Orthorhombic Zr2RuRh from first principles

Zr2RuRh was derived from ZrRh (Cmcm) by replacing 50% of the Rh by Ru in an ordered pattern.

We optimised the atoms and lattice with plane-wave r2SCAN, keeping the symmetry. For comparison we relaxed it with the hybrid HSE06, PBEsol and the machine-learned potential PET-OMAD-S.

Computing times, on virtual CPUs of a shared AMD EPYC server
Method | k-points | One run
r2SCAN | 10×8×10 | 2.4 min on 1 CPU
PBEsol | 10×8×10 | 1.7 min on 1 CPU
r2SCAN+rVV10 | 10×8×10 | 77 s on 4 CPUs
HSE06 | 8×7×8 | 1.7 min on 8 CPUs
PET-OMAD-S | n/a | under 1 s on 1 CPU
One run is the wall time to compute the 8-atom cell from scratch, at fixed geometry with those k-points, plus any analysis of its bands, orbitals and charges, which differs between methods.

HSE06 tends to make a metal's bands too wide and its moments too large, so a GGA is often nearer to measurement. The density of states is a broadened average over interpolated bands, and can be 20% or more from the value at the Fermi level itself.

The crystal is orthorhombic (Amm2). Its primitive cell in POSCAR format:
Zr2RuRh
1.0
3.283 0 0
0 0 4.4421
1.6415 -9.7726 0
Zr Ru Rh
4 2 2
Direct
0.0607 0.75 0.8787
0.9389 0.25 0.1222
0.8059 0.75 0.3882
0.1932 0.25 0.6135
0.4418 0.75 0.1165
0.6704 0.75 0.6591
0.5581 0.25 0.8837
0.331 0.25 0.3381

Property | r2SCAN | HSE06 | PBEsol | PET-OMAD-S
Formation energy (eV/atom) | −0.746 | −0.884 | −0.666 | −0.670
Volume per atom (Å³) | 17.81 | 17.61 | 17.39 | 17.34
Bulk modulus (GPa) | 178 | n/a | 184 | 171
Density of states within 0.4 eV of E_F (states/eV per atom) | 0.49 | 0.41 | 0.52 | n/a
Shear modulus (GPa) | 59 | n/a | 59 | 55
Debye temperature from elasticity (K) | 327 | n/a | 327 | 316

It has no band gap in r2SCAN. It has none in HSE06 either.

At 0 K, PBEsol finds no imaginary vibration at the zone centre.